Tetragonal La2CoPdGe4Si2 from first principles

La2CoPdGe4Si2 was built from LaPdGe2Si (I4mm) by making a 1 + 1 superlattice of Pd and Co (001) planes (on the ordered crystal's own axes).

Structure relaxed by r2SCAN in our DFT code. Also run on that structure: the hybrid HSE06 (our DFT code) and the hybrid HISS+SOC (our DFT code). Relaxed separately: PBEsol (our DFT code).

Computing times, on virtual CPUs of a shared AMD EPYC server
Method | k-points | One run
r2SCAN (our DFT code) | 7×7×3 | 67 s on 1 CPU
r2SCAN (VASP) | 7×7×3 | not given
PBEsol (our DFT code) | 7×7×3 | 36 s on 1 CPU
MS-PBEl (VASP) | 7×7×3 | not given
SCAN (VASP) | 7×7×3 | not given
HISS+SOC (our DFT code) | 7×7×3 | 6.7 min on 16 CPUs
HSE06 (our DFT code) | 7×7×3 | 91 s on 4 CPUs
One run is the wall time to compute the 10-atom cell from scratch, at fixed geometry with those k-points, plus any analysis of its bands, orbitals and charges, which differs between methods.

The properties listed below are for a state with no moment on Co. HSE06 tends to make a metal's bands too wide and its moments too large, so a GGA is often nearer to measurement. HISS+SOC tends to make a metal's bands too wide and its moments too large, so a GGA is often nearer to measurement. HISS is a doubly range-separated hybrid on PBE, with exact exchange only at middle range. The density of states is a broadened average over interpolated bands, and can be 20% or more from the value at the Fermi level itself.

Property | r2SCAN | HSE06 | PBEsol | HISS+SOC
Formation energy (eV/atom) | −0.637 | n/a | −0.724 | n/a
Volume per atom (Å³) | 18.77 | n/a | 18.31 | n/a
Density of states within 0.4 eV of E_F (states/eV per atom) | 0.33 | 0.28 | 0.34 | 0.26

It has no band gap in r2SCAN. It has none in HISS+SOC or HSE06 either.

At 0 K, PBEsol finds no imaginary vibration at the zone centre.

data_La2CoPdGe4Si2
_symmetry_space_group_name_H-M 'P4mm'
_symmetry_Int_Tables_number 99
_cell_length_a 4.382
_cell_length_b 4.382
_cell_length_c 9.774
_cell_angle_alpha 90
_cell_angle_beta 90
_cell_angle_gamma 90
loop_
_atom_site_label
_atom_site_fract_x
_atom_site_fract_y
_atom_site_fract_z
Si1 0 0 0.3992
Si2 0.5 0.5 0.9234
Ge1 0 0.5 0.249
Ge2 0 0.5 0.7662
Co1 0.5 0.5 0.1503
Pd1 0 0 0.6429
La1 0 0 0.0045
La2 0.5 0.5 0.4885